Relaxed structures: RhCu4Ag4

In RhCu4Ag4, every Rh atom was replaced by Co, Ni, Ru or Ir. Each began in the structure of RhCu4Ag4, and the atoms and the lattice relaxed within its symmetry.

CoCu4Ag4 (I4/mmm), spin-polarized, not the ground state, relaxed in PBEsol:
{"group": "I4/mmm", "cell": {"a": 8.141, "c": 3.726}, "sites": [["Ag", "8h", 0.1658, 0.1658, 0.5], ["Co", "2a", 0, 0, 0], ["Cu", "8i", 0, 0.3439, 0]]}

CoCu4Ag4 (I4/mmm), spin-polarized, not the ground state, relaxed in HSE06:
{"group": "I4/mmm", "cell": {"a": 8.282, "c": 3.881}, "sites": [["Ag", "8h", 0.1669, 0.1669, 0.5], ["Co", "2a", 0, 0, 0], ["Cu", "8i", 0, 0.3449, 0]]}

NiCu4Ag4 (I4/mmm), relaxed in PBEsol:
{"group": "I4/mmm", "cell": {"a": 8.138, "c": 3.705}, "sites": [["Ag", "8h", 0.1654, 0.1654, 0.5], ["Cu", "8i", 0, 0.344, 0], ["Ni", "2a", 0, 0, 0]]}

NiCu4Ag4 (I4/mmm), relaxed in HSE06:
{"group": "I4/mmm", "cell": {"a": 8.31, "c": 3.749}, "sites": [["Ag", "8h", 0.1649, 0.1649, 0.5], ["Cu", "8i", 0, 0.3429, 0], ["Ni", "2a", 0, 0, 0]]}

RuCu4Ag4 (I4/mmm), spin-polarized, relaxed in PBEsol:
{"group": "I4/mmm", "cell": {"a": 7.971, "c": 3.975}, "sites": [["Ag", "8h", 0.1696, 0.1696, 0.5], ["Cu", "8i", 0, 0.3415, 0], ["Ru", "2a", 0, 0, 0]]}

RuCu4Ag4 (I4/mmm), spin-polarized, relaxed in HSE06:
{"group": "I4/mmm", "cell": {"a": 8.142, "c": 4.077}, "sites": [["Ag", "8h", 0.1695, 0.1695, 0.5], ["Cu", "8i", 0, 0.3411, 0], ["Ru", "2a", 0, 0, 0]]}

IrCu4Ag4 (I4/mmm), relaxed in PBEsol:
{"group": "I4/mmm", "cell": {"a": 7.948, "c": 4.004}, "sites": [["Ag", "8h", 0.1699, 0.1699, 0.5], ["Cu", "8i", 0, 0.3412, 0], ["Ir", "2a", 0, 0, 0]]}

IrCu4Ag4 (I4/mmm), relaxed in HSE06:
{"group": "I4/mmm", "cell": {"a": 8.054, "c": 4.089}, "sites": [["Ag", "8h", 0.1695, 0.1695, 0.5], ["Cu", "8i", 0, 0.3377, 0], ["Ir", "2a", 0, 0, 0]]}
